La3Sc2N5 (C2/m)

The starting structure is that of LaN (Fm-3m), with 2/5 of the La replaced by Sc in one ordered arrangement.

How was it computed?
The geometry is from PBEsol (VASP, 520 eV cutoff) under symmetry constraints. Values from the machine-learned potential MACE-MPA-0+D3(BJ) follow a separate relaxation.

Computing times, on virtual CPUs of a shared server
Method | k-points | One run
PBEsol (VASP) | 8×8×8 | 3.5 min on 8 CPUs
MACE-MPA-0+D3(BJ) | n/a | under 1 s on 1 CPU
One run is the wall time to compute the 10-atom cell from scratch, at fixed geometry with those k-points, plus any analysis of its bands, orbitals and charges, which differs between methods.

A machine-learned potential finds that this structure, once disturbed, distorts and gains at least 14 meV per atom.

Where are the atoms?
The crystal is monoclinic (C2/m). Its primitive cell in POSCAR format:
La3Sc2N5
1.0
-3.4677 0 0
1.7339 5.892 -0.0002
1.7339 1.6697 -7.4853
N Sc La
5 2 3
Direct
0.5 0.5 0.5
0.1192 0.3283 0.9102
0.7131 0.1409 0.2852
0.2869 0.8591 0.7148
0.8808 0.6717 0.0898
0.2916 0.4025 0.1806
0.7084 0.5975 0.8194
0.9012 0.2061 0.5964
0.5 0 0
0.0988 0.7939 0.4036

La has 6 N at 2.45 to 2.68 Å; Sc has 6 N at 2.21 to 2.63 Å.

What does the calculation predict?
Property | Method and value
Formation energy (eV/atom) | PBEsol gives −1.525, MACE-MPA-0+D3(BJ) gives −1.586
Volume per atom (Å³) | PBEsol gives 15.29, MACE-MPA-0+D3(BJ) gives 15.24
Bulk modulus (GPa) | MACE-MPA-0+D3(BJ) gives 131

It has no band gap in PBEsol.

What is known of its stability?
At 0 K, MACE-MPA-0+D3(BJ) finds it unstable, with imaginary vibration at the zone centre (down to 175i cm⁻¹).